Crystal record: Sc4RhPd3 (P4/mmm)

The starting structure is a calculated one from the Alexandria database (agm005959755).

The geometry is from r2SCAN (500 eV cutoff) under symmetry constraints. Values from PBEsol follow a separate relaxation.

Computing times, on virtual CPUs of a shared AMD EPYC server
Method | k-points | One run
r2SCAN | 11×11×3 | 45 s on 1 CPU
PBEsol | 11×11×3 | 33 s on 1 CPU
r2SCAN+SOC | 11×11×3 | 56 s on 2 CPUs
HSE06 | 9×9×3 | 1.9 min on 6 CPUs
HSE03 | 9×9×3 | 89 s on 6 CPUs
One run is the wall time to compute the 8-atom cell from scratch, at fixed geometry with those k-points, plus any analysis of its bands, orbitals and charges, which differs between methods.

The resistivity is only the part that phonons cause in a perfect, ordered crystal, by the Boltzmann equation with harmonic phonons and no thermal expansion. In tests, half of 74 compounds measured 1.1 to 2 times r2SCAN's value, or 1.2 to 2.1 times PBEsol's, in part from their defects. A quarter measured more, carbides often several times as much, and a few about a third less than was computed. The mean over directions is the inverse of the mean conductivity, and is near a polycrystal's value. The k-mesh alone can make changes of about 3% in the density of states, so its trend here is hardly resolved.

data_Sc4RhPd3
_symmetry_space_group_name_H-M 'P4/mmm'
_symmetry_Int_Tables_number 123
_cell_length_a 3.245
_cell_length_b 3.245
_cell_length_c 13.319
_cell_angle_alpha 90
_cell_angle_beta 90
_cell_angle_gamma 90
loop_
_atom_site_label
_atom_site_fract_x
_atom_site_fract_y
_atom_site_fract_z
Sc1 0 0 0.1209
Sc2 0 0 0.3733
Rh1 0.5 0.5 0
Pd1 0.5 0.5 0.5
Pd2 0.5 0.5 0.2472

At 0 K, r2SCAN finds no imaginary vibration in a supercell of 256 atoms.

Method | Formation energy (eV/atom) | Volume per atom (Å³) | Resistivity from phonons at 300 K (mean over directions), in μΩ cm | Bulk modulus (GPa)
r2SCAN | −0.971 | 17.53 | 11.8 | n/a
PBEsol | −0.921 | 17.11 | 12.6 | 130

It has no band gap in r2SCAN. It has none in HSE06 or HSE03 either.